Relaxed structures: WCo3Ni4

In WCo3Ni4, one Co atom in 12 (next to 4 Co and 8 Ni) was replaced by Mn, Fe or Pd. All runs used one cell of 32 atoms, in which the atoms and the lattice relaxed.

WCo3Ni4 (I4/mmm), spin-polarized, relaxed in r2SCAN:
{"group": "I4/mmm", "cell": {"a": 3.485, "c": 14.738}, "sites": [["Co", "2b", 0, 0, 0.5], ["Co", "4e", 0, 0, 0.2523], ["Ni", "8g", 0, 0.5, 0.1262], ["W", "2a", 0, 0, 0]]}

Mn substituting for Co (next to 4 Co and 8 Ni) in WCo3Ni4 (I4/mmm), 1 in 12, spin-polarized, relaxed in r2SCAN:
32
Lattice="-6.9987 0.0002 0.0005 -0.0002 6.9987 -0.0005 1.7501 1.7501 -7.3643" pbc="T T T"
Co -3.497 3.501 -7.361
W -1.752 5.247 -7.336
Ni -3.504 1.748 -5.518
Ni 0.006 1.747 -5.525
Ni -5.25 3.495 -5.518
Ni -1.748 3.478 -5.5
Ni -3.521 5.251 -5.5
Ni 0.021 5.252 -5.507
Ni -5.252 7.004 -5.525
Ni -1.747 7.02 -5.507
Co -3.554 3.445 -3.714
Co 0.054 3.446 -3.712
Mn -1.75 5.249 -3.657
Co -3.553 7.053 -3.712
Co 0.053 7.052 -3.716
Co -5.247 1.752 -3.642
Co -1.751 1.752 -3.649
Co -5.247 5.248 -3.649
Ni 0.006 1.751 -1.851
Ni -1.753 3.474 -1.851
Ni -3.525 5.246 -1.851
Ni 0.026 5.248 -1.859
Ni -5.248 7.005 -1.851
Ni -1.751 7.025 -1.859
Ni -3.505 1.754 -1.844
Ni -5.245 3.494 -1.844
W -3.502 0.003 -0.003
W 0.002 0.002 -0.008
Co -1.751 1.751 -0.001
W -6.996 3.497 -0.003
Co -5.248 5.248 -0.001
Co -1.751 5.248 -0.025

Mn substituting for Co (next to 4 Co and 8 Ni) in WCo3Ni4 (I4/mmm), 1 in 12, spin-polarized, relaxed in PBEsol:
32
Lattice="-6.9842 0.0001 -0.0001 -0.0001 6.9842 0.0001 1.746 1.746 -7.2035" pbc="T T T"
Co -3.49 3.494 -7.198
Co -0.003 3.494 -7.197
W -1.744 5.241 -7.192
Co -3.49 6.982 -7.197
Ni -3.491 1.746 -5.382
Ni -0.001 1.745 -5.382
Ni -5.239 3.493 -5.382
Ni -1.746 3.486 -5.366
Ni -3.498 5.239 -5.366
Ni 0.005 5.239 -5.366
Ni -5.239 6.983 -5.382
Ni -1.746 6.99 -5.366
Co -5.238 1.747 -3.557
Co -1.747 1.747 -3.557
Co -3.523 3.461 -3.647
Co 0.031 3.462 -3.647
Co -5.237 5.238 -3.557
Mn -1.747 5.237 -3.56
Co -3.523 7.015 -3.647
Co 0.03 7.015 -3.647
Ni -3.494 1.748 -1.826
Ni 0.002 1.747 -1.829
Ni -5.237 3.491 -1.826
Ni -1.747 3.476 -1.831
Ni -3.509 5.237 -1.831
Ni 0.017 5.238 -1.834
Ni -5.238 6.986 -1.829
Ni -1.747 7.001 -1.834
W -0.003 3.495 -0.005
Co -1.748 5.236 -0.01
W -3.49 6.982 -0.005
W -0.003 6.982 -0.003

Fe substituting for Co (next to 4 Co and 8 Ni) in WCo3Ni4 (I4/mmm), 1 in 12, spin-polarized, relaxed in r2SCAN:
32
Lattice="-6.9806 0.0002 0 -0.0002 6.9806 0 1.7451 1.7451 -7.367" pbc="T T T"
Co -0.001 3.491 -7.366
W -1.748 5.233 -7.357
Co -3.489 6.98 -7.366
Ni -3.49 1.745 -5.514
Ni -0.001 1.744 -5.517
Ni -5.236 3.491 -5.514
Ni -1.745 3.485 -5.503
Ni -3.496 5.236 -5.503
Ni 0.005 5.237 -5.506
Ni -5.237 6.98 -5.517
Ni -1.744 6.986 -5.506
Co -1.746 1.746 -3.65
Co -3.51 3.471 -3.715
Co 0.019 3.471 -3.714
Co -5.235 5.235 -3.65
Fe -1.746 5.235 -3.659
Co -3.51 7 -3.714
Co 0.019 7 -3.715
Co -5.235 1.746 -3.648
Ni -3.488 1.746 -1.854
Ni -0.002 1.745 -1.856
Ni -5.235 3.493 -1.854
Ni -1.746 3.482 -1.859
Ni -3.499 5.235 -1.859
Ni 0.008 5.235 -1.861
Ni -5.235 6.979 -1.856
Ni -1.746 6.989 -1.861
W -6.978 0.003 0
W -3.493 0.003 -0.002
Co -5.234 1.746 0
W -6.978 3.488 -0.002
Co -1.746 5.234 -0.01

Fe substituting for Co (next to 4 Co and 8 Ni) in WCo3Ni4 (I4/mmm), 1 in 12, spin-polarized, relaxed in PBEsol:
32
Lattice="-6.9764 0.0002 -0.0001 -0.0002 6.9764 0.0001 1.7439 1.7439 -7.2043" pbc="T T T"
Co -3.487 3.489 -7.203
Co -0.001 3.489 -7.199
W -1.743 5.234 -7.2
Co -3.487 6.975 -7.199
Ni -3.487 1.744 -5.375
Ni -0.001 1.744 -5.374
Ni -5.233 3.489 -5.375
Ni -1.744 3.486 -5.366
Ni -3.491 5.232 -5.366
Ni 0.002 5.232 -5.366
Ni -5.233 6.975 -5.374
Ni -1.744 6.978 -5.366
Co -5.232 1.745 -3.555
Co -1.745 1.745 -3.555
Co -3.5 3.477 -3.65
Co 0.011 3.477 -3.65
Co -5.232 5.232 -3.555
Fe -1.745 5.232 -3.56
Co -3.499 6.988 -3.65
Co 0.011 6.987 -3.649
Ni -3.489 1.745 -1.832
Ni 0.001 1.744 -1.833
Ni -5.232 3.488 -1.832
Ni -1.745 3.479 -1.834
Ni -3.498 5.232 -1.834
Ni 0.009 5.232 -1.836
Ni -5.232 6.977 -1.833
Ni -1.744 6.986 -1.836
W -0.001 3.489 -0.003
Co -1.745 5.231 -0.005
W -3.487 6.975 -0.003
W -0.001 6.975 -0.001

Pd substituting for Co (next to 4 Co and 8 Ni) in WCo3Ni4 (I4/mmm), 1 in 12, spin-polarized, relaxed in r2SCAN:
32
Lattice="-7.0075 -0.0005 0.0002 0.0005 7.0075 -0.0002 1.7522 1.7522 -7.3836" pbc="T T T"
W -1.754 1.755 -7.382
Co -3.504 3.503 -7.38
W -5.252 5.253 -7.382
W -1.754 5.253 -7.36
Ni -3.511 1.75 -5.536
Ni 0.008 1.752 -5.539
Ni -5.257 3.496 -5.536
Ni -1.75 3.47 -5.536
Ni -3.537 5.257 -5.536
Ni 0.033 5.257 -5.54
Ni -5.255 7.015 -5.539
Ni -1.75 7.04 -5.54
Co -5.256 1.751 -3.651
Co -1.752 1.752 -3.654
Co -3.56 3.447 -3.732
Co 0.057 3.448 -3.727
Co -5.255 5.255 -3.654
Pd -1.751 5.256 -3.658
Co -3.559 7.064 -3.727
Co 0.057 7.064 -3.732
Ni 0.009 1.754 -1.852
Ni -5.253 7.016 -1.852
Ni -3.513 1.756 -1.848
Ni -5.251 3.494 -1.848
Ni -1.757 3.481 -1.836
Ni -3.526 5.25 -1.836
Ni 0.023 5.254 -1.839
Ni -1.753 7.03 -1.839
W -7.005 0.002 -0.007
Co -1.751 1.751 -0.009
Co -5.256 5.256 -0.009
Co -1.75 5.257 -0.017

Pd substituting for Co (next to 4 Co and 8 Ni) in WCo3Ni4 (I4/mmm), 1 in 12, spin-polarized, relaxed in PBEsol:
32
Lattice="-7.0099 0.0004 0 -0.0004 7.0099 0 1.7523 1.7523 -7.2126" pbc="T T T"
W -1.754 1.753 -7.211
Co -3.506 3.504 -7.211
W -5.257 5.257 -7.211
W -1.754 5.257 -7.19
Ni -3.513 1.752 -5.391
Ni 0.008 1.751 -5.392
Ni -5.259 3.498 -5.391
Ni -1.752 3.471 -5.399
Ni -3.539 5.259 -5.399
Ni 0.034 5.259 -5.401
Ni -5.259 7.018 -5.392
Ni -1.752 7.044 -5.401
Co -3.556 3.454 -3.659
Co 0.05 3.454 -3.658
Co -3.557 7.061 -3.658
Co 0.051 7.061 -3.66
Co -5.257 1.753 -3.553
Co -1.753 1.752 -3.555
Co -5.258 5.257 -3.555
Pd -1.753 5.258 -3.571
Ni -3.511 1.757 -1.828
Ni 0.005 1.754 -1.829
Ni -5.254 3.499 -1.828
Ni -1.758 3.476 -1.799
Ni -3.534 5.253 -1.799
Ni 0.029 5.256 -1.801
Ni -5.257 7.016 -1.829
Ni -1.754 7.04 -1.801
W 0.001 0.001 -0.003
Co -1.752 1.752 -0.007
Co -5.258 5.258 -0.007
Co -1.752 5.258 -0.013
